Computed properties of PtCoNi2Si8 (Cm)

This crystal was built from RuCoNi2Si8 (Cm; itself made from CoSi2 by substitution) by replacing Ru by Pt.

Method
VASP relaxed the cell in PBE, with PBE PAW potentials (Si, Co, Ni, Pt), a 450 eV cutoff, Gaussian smearing of 0.1 eV. A copy was also relaxed with the machine-learned potential SevenNet-0.

Computing times, on virtual CPUs of a shared server
Method | k-points | One run
PBE (VASP) | 8×8×5 | 3.2 min on 6 CPUs
r2SCAN (VASP) | 8×8×5 | 6.1 min on 16 CPUs
SevenNet-0 | n/a | under 1 s on 1 CPU
One run is the wall time to compute the 12-atom cell from scratch, at fixed geometry with those k-points, plus any analysis of its bands, orbitals and charges, which differs between methods.

The density of states is a broadened average over interpolated bands, and can be 20% or more from the value at the Fermi level itself. The properties listed below are for a state with no moment on Co or Ni.

Structure
data_PtCoNi2Si8
_symmetry_space_group_name_H-M 'Cm'
_symmetry_Int_Tables_number 8
_cell_length_a 12.917
_cell_length_b 3.879
_cell_length_c 6.762
_cell_angle_alpha 90
_cell_angle_beta 99.53
_cell_angle_gamma 90
loop_
_atom_site_label
_atom_site_fract_x
_atom_site_fract_y
_atom_site_fract_z
Si1 0.4372 0 0.8131
Si2 0.8156 0 0.9283
Si3 0.1787 0 0.0478
Si4 0.5532 0 0.1747
Si5 0.9474 0 0.3095
Si6 0.3204 0 0.4594
Si7 0.6856 0 0.5799
Si8 0.0618 0 0.6872
Co1 0.9969 0 0.9895
Ni1 0.5034 0 0.5014
Ni2 0.2491 0 0.7536
Pt1 0.7507 0 0.2555

Properties
Property | PBE | SevenNet-0
Formation energy (eV/atom) | −0.411 | −0.424
Volume per atom (Å³) | 13.92 | 13.90
Bulk modulus (GPa) | n/a | 154
Density of states within 0.4 eV of E_F (states/eV per atom) | 0.20 | n/a

It has no band gap in PBE. The tight-binding model GFN1-xTB has no result, as it relaxes the crystal to another structure.

Stability
At 0 K, SevenNet-0 finds no imaginary vibration at the zone centre.